Relaxed structures: BaS3

In BaS3, one S atom in 24 (5-fold site) was replaced by Se or Bi. All runs used one cell of 32 atoms, in which the atoms and the lattice relaxed.

BaS3 (Aea2), relaxed in PBEsol:
{"group": "Aea2", "cell": {"a": 6.843, "b": 8.56, "c": 7.387}, "sites": [["Ba", "4a", 0, 0, 0.0029], ["S", "4a", 0, 0, 0.4738], ["S", "8b", 0.1294, 0.1658, 0.6411]]}

Se substituting for S (5-fold site) in BaS3 (Aea2), 1 in 24, relaxed in HSE06:
32
Lattice="-7.1126 -0.0033 -7.6659 7.1126 0.0033 -7.6659 7.1084 -8.5187 0" pbc="T T T"
Se 0 0 -11.713
S 3.554 -4.259 -11.641
Ba 7.074 -4.296 -11.492
Ba 0.035 -4.223 -11.492
S 8.12 -7.097 -10.359
S 4.451 -5.654 -10.403
S 2.657 -2.865 -10.403
S -1.012 -1.422 -10.359
S 3.544 -8.511 -7.828
S 0.001 -4.258 -7.829
S 7.107 -4.26 -7.829
S 3.565 -0.007 -7.828
Ba 0 0 -7.655
Ba 3.554 -4.259 -7.633
S 2.59 -7.155 -6.59
S 9.739 -7.152 -6.595
S -0.94 -5.644 -6.613
S 6.183 -5.621 -6.574
S 0.925 -2.898 -6.574
S 8.048 -2.875 -6.613
S -2.631 -1.367 -6.595
S 4.518 -1.364 -6.59
S 3.554 -4.259 -4.01
S 0 0 -4.03
Ba 3.593 -8.49 -3.824
Ba 3.515 -0.029 -3.824
S 8.03 -7.139 -2.795
S 4.534 -5.598 -2.775
S 2.574 -2.921 -2.775
S -0.921 -1.38 -2.795
Ba 0 0 -0.056
Ba 3.554 -4.259 -0.011

Se substituting for S (5-fold site) in BaS3 (Aea2), 1 in 24, relaxed in PBEsol:
32
Lattice="-6.875 -0.0008 -7.425 6.875 0.0008 -7.425 6.8739 -8.5166 0" pbc="T T T"
Se 0 0 -11.372
S 3.437 -4.258 -11.293
Ba 6.826 -4.316 -11.123
Ba 0.048 -4.201 -11.123
S 4.276 -5.703 -10.053
S 2.598 -2.814 -10.053
S 7.863 -7.058 -10.011
S -0.989 -1.459 -10.011
S 3.432 -8.505 -7.612
S 0 -4.25 -7.611
S 6.874 -4.267 -7.611
S 3.442 -0.011 -7.612
Ba 3.437 -4.258 -7.372
Ba 0 0 -7.408
S 2.508 -7.115 -6.37
S 9.426 -7.109 -6.379
S -0.901 -5.688 -6.404
S 7.775 -2.829 -6.404
S -2.552 -1.408 -6.379
S 4.366 -1.401 -6.37
S 5.993 -5.661 -6.344
S 0.881 -2.855 -6.344
S 3.437 -4.258 -3.917
S 0 0 -3.947
Ba 3.492 -8.481 -3.696
Ba 3.382 -0.036 -3.696
S 7.746 -7.089 -2.713
S 4.394 -5.63 -2.682
S 2.48 -2.887 -2.682
S -0.872 -1.428 -2.713
Ba 0 0 -0.065
Ba 3.437 -4.258 -0.008

Se substituting for S (5-fold site) in BaS3 (Aea2), 1 in 24, relaxed in r2SCAN:
32
Lattice="-7.0717 -0.0025 -7.5706 7.0717 0.0025 -7.5706 7.0685 -8.5914 0" pbc="T T T"
Ba 3.534 -4.296 -15.138
Se 0 0 -11.573
S 3.534 -4.296 -11.511
Ba 0.04 -4.251 -11.336
Ba 7.028 -4.34 -11.336
S 4.408 -5.721 -10.274
S 2.661 -2.87 -10.274
S 8.069 -7.142 -10.219
S -1.001 -1.449 -10.219
S 3.528 -8.583 -7.744
S 0.001 -4.292 -7.747
S 7.067 -4.3 -7.747
S 3.541 -0.009 -7.744
Ba 3.534 -4.296 -7.523
Ba 0 0 -7.54
S 2.585 -7.201 -6.509
S 9.697 -7.198 -6.511
S -0.923 -5.709 -6.537
S 6.159 -5.683 -6.488
S 0.91 -2.909 -6.488
S 7.992 -2.883 -6.537
S -2.629 -1.394 -6.511
S 4.484 -1.391 -6.509
S 3.534 -4.296 -3.975
S 0 0 -4
Ba 3.578 -8.556 -3.76
Ba 3.491 -0.035 -3.76
S 7.972 -7.182 -2.768
S -0.903 -1.409 -2.768
S 4.507 -5.657 -2.742
S 2.562 -2.935 -2.742
Ba 0 0 -0.051

Bi substituting for S (5-fold site) in BaS3 (Aea2), 1 in 24, spin-polarized, relaxed in HSE06:
32
Lattice="-7.2568 -0.0432 -7.7368 7.2568 0.0432 -7.7368 7.2028 -8.3292 0" pbc="T T T"
Bi 0 0 -12.003
S 3.601 -4.165 -11.71
Ba 7.111 -4.281 -11.58
Ba 0.091 -4.048 -11.58
S 4.435 -5.608 -10.476
S 2.768 -2.721 -10.476
S 8.424 -6.889 -10.38
S -1.221 -1.44 -10.38
S 3.563 -8.345 -7.879
S 0.04 -4.196 -7.858
S 7.163 -4.134 -7.858
S 3.639 0.016 -7.879
Ba 0 0 -7.809
Ba 3.601 -4.165 -7.665
S -0.991 -5.565 -6.688
S 8.194 -2.765 -6.688
S 2.527 -7.047 -6.642
S 9.865 -6.974 -6.642
S 6.261 -5.468 -6.56
S 0.942 -2.862 -6.56
S -2.662 -1.355 -6.642
S 4.675 -1.282 -6.642
S 0 0 -4.104
S 3.601 -4.165 -4.041
Ba 3.787 -8.191 -3.875
Ba 3.416 -0.138 -3.875
S 8.118 -6.947 -2.868
S -0.915 -1.382 -2.868
S 4.74 -5.37 -2.807
S 2.463 -2.959 -2.807
Ba 0 0 -0.186
Ba 3.601 -4.165 -0.057

Bi substituting for S (5-fold site) in BaS3 (Aea2), 1 in 24, spin-polarized, relaxed in PBEsol:
32
Lattice="-7.0311 -0.0451 -7.4975 7.0311 0.0451 -7.4975 6.9762 -8.285 0" pbc="T T T"
Bi 0 0 -11.682
S 3.488 -4.143 -11.327
Ba 6.835 -4.317 -11.196
Ba 0.141 -3.968 -11.196
S 4.226 -5.65 -10.089
S 2.75 -2.635 -10.089
S 8.182 -6.826 -10.019
S -1.206 -1.459 -10.019
S 3.456 -8.292 -7.676
S 3.52 0.007 -7.676
S -0.002 -4.165 -7.625
S 6.978 -4.12 -7.625
Ba 0 0 -7.545
Ba 3.488 -4.143 -7.382
S -0.973 -5.612 -6.466
S 7.949 -2.673 -6.466
S 2.42 -6.977 -6.437
S 9.573 -6.897 -6.43
S -2.596 -1.388 -6.43
S 4.556 -1.308 -6.437
S 6.101 -5.46 -6.3
S 0.875 -2.825 -6.3
S 0 0 -4.073
S 3.488 -4.143 -3.953
Ba 3.681 -8.126 -3.762
Ba 3.295 -0.159 -3.762
S 7.85 -6.861 -2.837
S -0.873 -1.424 -2.837
S 4.645 -5.357 -2.726
S 2.331 -2.928 -2.726
Ba 0 0 -0.242
Ba 3.488 -4.143 -0.07

Bi substituting for S (5-fold site) in BaS3 (Aea2), 1 in 24, spin-polarized, relaxed in r2SCAN:
32
Lattice="-7.2232 -0.0419 -7.6566 7.2232 0.0419 -7.6566 7.1712 -8.3778 0" pbc="T T T"
Bi 0 0 -11.879
S 3.586 -4.189 -11.591
Ba 7.049 -4.323 -11.446
Ba 0.122 -4.055 -11.446
S 4.378 -5.67 -10.356
S 2.793 -2.708 -10.356
S 8.381 -6.909 -10.244
S -1.21 -1.469 -10.244
S 3.559 -8.396 -7.813
S 0.03 -4.212 -7.785
S 7.141 -4.166 -7.785
S 3.613 0.018 -7.813
Ba 0 0 -7.694
Ba 3.586 -4.189 -7.569
S 2.515 -7.074 -6.589
S 9.837 -7 -6.56
S -0.983 -5.621 -6.628
S 8.154 -2.757 -6.628
S -2.665 -1.378 -6.56
S 4.656 -1.304 -6.589
S 6.244 -5.505 -6.473
S 0.927 -2.872 -6.473
S 0 0 -4.103
S 3.586 -4.189 -4.011
Ba 3.769 -8.213 -3.828
Ba 3.402 -0.165 -3.828
S 8.084 -6.976 -2.87
S -0.913 -1.402 -2.87
S 4.741 -5.399 -2.778
S 2.43 -2.978 -2.778
Ba 0 0 -0.21
Ba 3.586 -4.189 -0.049
